Relaxed structures: ZrSnN2Cl2

In a sheet of ZrSnN2Cl2, a fraction x of the Zr atoms was replaced by Hf. Every composition used one cell of 12 atoms with 2 of these sites, and the atoms and the in-plane lattice relaxed.

A sheet of ZrSnN2Cl2, relaxed in PBEsol (GPAW):
12
Lattice="6.3301 0 0 0 3.4859 0 0 0 19.4786" pbc="T T F"
Cl 1.153 1.743 6.534
Cl 4.092 0 6.551
Sn 0.105 0 8.398
Zr 3.225 1.743 8.361
N 5.36 1.743 8.781
N 2.134 0 8.907
N 3.341 1.743 10.571
N 0.115 0 10.698
Zr 2.25 0 11.118
Sn 5.37 1.743 11.08
Cl 4.322 0 12.945
Cl 1.383 1.743 12.928

A sheet of ZrSnN2Cl2, relaxed in BLYP (VASP):
12
Lattice="6.5248 0 0 0 3.5809 0 0 0 19.4786" pbc="T T F"
Cl 4.178 0 6.473
Cl 1.175 1.79 6.453
Zr 3.315 1.79 8.322
Sn 0.115 0 8.379
N 5.513 1.79 8.76
N 2.208 0 8.892
N 3.436 1.79 10.587
N 0.131 0 10.718
Sn 5.529 1.79 11.1
Zr 2.329 0 11.156
Cl 4.469 0 13.026
Cl 1.466 1.79 13.005

A sheet of ZrSnN2Cl2, relaxed in PBE (CP2K):
12
Lattice="6.4451 0 0 0 3.5471 0 0 0 19.4786" pbc="T T F"
Cl 4.133 0 6.509
Cl 1.193 1.774 6.466
Zr 3.282 1.774 8.341
Sn 0.111 0 8.367
N 5.447 1.774 8.758
N 2.183 0 8.899
N 3.392 1.774 10.579
N 0.127 0 10.721
Zr 2.293 0 11.137
Sn 5.464 1.774 11.112
Cl 4.381 0 13.013
Cl 1.442 1.774 12.969

A sheet of HfZrSn2N4Cl4, relaxed in PBEsol (GPAW):
12
Lattice="6.3277 0 0 0 3.4803 0 0 0 19.4132" pbc="T T F"
Cl 4.074 0 6.526
Cl 1.173 1.74 6.504
Hf 3.219 1.74 8.326
Sn 0.107 0 8.372
N 5.351 1.74 8.742
N 2.131 0 8.873
N 3.341 1.74 10.528
N 0.115 0 10.668
Sn 5.364 1.74 11.045
Zr 2.249 0 11.086
Cl 4.323 0 12.912
Cl 1.393 1.74 12.898

A sheet of HfZrSn2N4Cl4, relaxed in BLYP (VASP):
12
Lattice="6.5085 0 0 0 3.5702 0 0 0 19.4132" pbc="T T F"
Cl 1.188 1.785 6.424
Cl 4.155 0 6.461
Sn 0.115 0 8.344
Hf 3.303 1.785 8.301
N 5.485 1.785 8.722
N 2.21 0 8.852
N 3.424 1.785 10.535
N 0.132 0 10.685
Zr 2.318 0 11.123
Sn 5.51 1.785 11.061
Cl 4.464 0 12.992
Cl 1.473 1.785 12.978

A sheet of HfZrSn2N4Cl4, relaxed in PBE (CP2K):
12
Lattice="6.4161 0 0 0 3.5341 0 0 0 19.4132" pbc="T T F"
Cl 1.204 1.767 6.436
Cl 4.106 0 6.501
Sn 0.107 0 8.321
Hf 3.263 1.767 8.33
N 5.408 1.767 8.722
N 2.184 0 8.857
N 3.372 1.767 10.528
N 0.128 0 10.685
Zr 2.277 0 11.105
Sn 5.436 1.767 11.072
Cl 1.444 1.767 12.944
Cl 4.368 0 12.979

A sheet of HfSnN2Cl2, relaxed in PBEsol (GPAW):
12
Lattice="6.3262 0 0 0 3.4745 0 0 0 19.4058" pbc="T T F"
Cl 4.064 0 6.52
Cl 1.17 1.737 6.5
Hf 3.219 1.737 8.323
Sn 0.111 0 8.371
N 5.35 1.737 8.735
N 2.131 0 8.881
N 3.341 1.737 10.525
N 0.122 0 10.67
Sn 5.361 1.737 11.034
Hf 2.253 0 11.083
Cl 4.302 0 12.905
Cl 1.408 1.737 12.886

A sheet of HfSnN2Cl2, relaxed in BLYP (VASP):
12
Lattice="6.4915 0 0 0 3.5594 0 0 0 19.4058" pbc="T T F"
Cl 1.178 1.78 6.421
Cl 4.134 0 6.452
Sn 0.119 0 8.346
Hf 3.298 1.78 8.299
N 5.47 1.78 8.72
N 2.207 0 8.866
N 3.407 1.78 10.54
N 0.145 0 10.686
Hf 2.317 0 11.107
Sn 5.496 1.78 11.06
Cl 4.437 0 12.985
Cl 1.481 1.78 12.953

A sheet of HfSnN2Cl2, relaxed in PBE (CP2K):
12
Lattice="6.3871 0 0 0 3.5217 0 0 0 19.4058" pbc="T T F"
Cl 1.193 1.761 6.435
Cl 4.082 0 6.491
Sn 0.111 0 8.326
Hf 3.255 1.761 8.325
N 5.382 1.761 8.722
N 2.181 0 8.871
N 3.344 1.761 10.535
N 0.142 0 10.684
Hf 2.27 0 11.08
Sn 5.414 1.761 11.08
Cl 1.443 1.761 12.915
Cl 4.332 0 12.971
